Relaxed structures: TiPtSi

Superlattices of TiPtSi and NbPtSi were built with (010) interfaces. Each has n planes of Ti and then n of Nb, and n was varied. Each stands free: its atoms and lattice relaxed, so the two kinds of layer share one in-plane lattice. The two pure crystals are given unstrained, in the same structure.

TiPtSi (Pnma), relaxed in r2SCAN (VASP):
{"group": "Pnma", "cell": {"a": 6.356, "b": 3.795, "c": 7.35}, "sites": [["Pt", "4c", 0.1479, 0.25, 0.4342], ["Si", "4c", 0.2419, 0.75, 0.6237], ["Ti", "4c", 0.0267, 0.25, 0.826]]}

TiNbPt2Si2 (Pmc21), 1 + 1 superlattice, relaxed in PBEsol (VASP):
{"group": "Pmc2_1", "cell": {"a": 3.795, "b": 7.343, "c": 6.351}, "sites": [["Nb", "2b", 0.5, 0.4222, 0.471], ["Pt", "2a", 0, 0.3081, 0.1479], ["Pt", "2b", 0.5, 0.1823, 0.8507], ["Si", "2a", 0, 0.3769, 0.7616], ["Si", "2b", 0.5, 0.1251, 0.2409], ["Ti", "2a", 0, 0.0801, 0.5279]]}

TiNbPt2Si2 (P21/c), 2 + 2 superlattice, relaxed in PBEsol (VASP):
{"group": "P2_1/c", "cell": {"a": 7.615, "b": 7.331, "c": 6.342, "beta": 90.15}, "sites": [["Nb", "4e", 0.3737, 0.172, 0.0286], ["Pt", "4e", 0.1219, 0.0604, 0.3498], ["Pt", "4e", 0.3717, 0.5659, 0.1478], ["Si", "4e", 0.125, 0.1271, 0.74], ["Si", "4e", 0.3752, 0.6235, 0.7606], ["Ti", "4e", 0.1246, 0.6719, 0.4719]]}
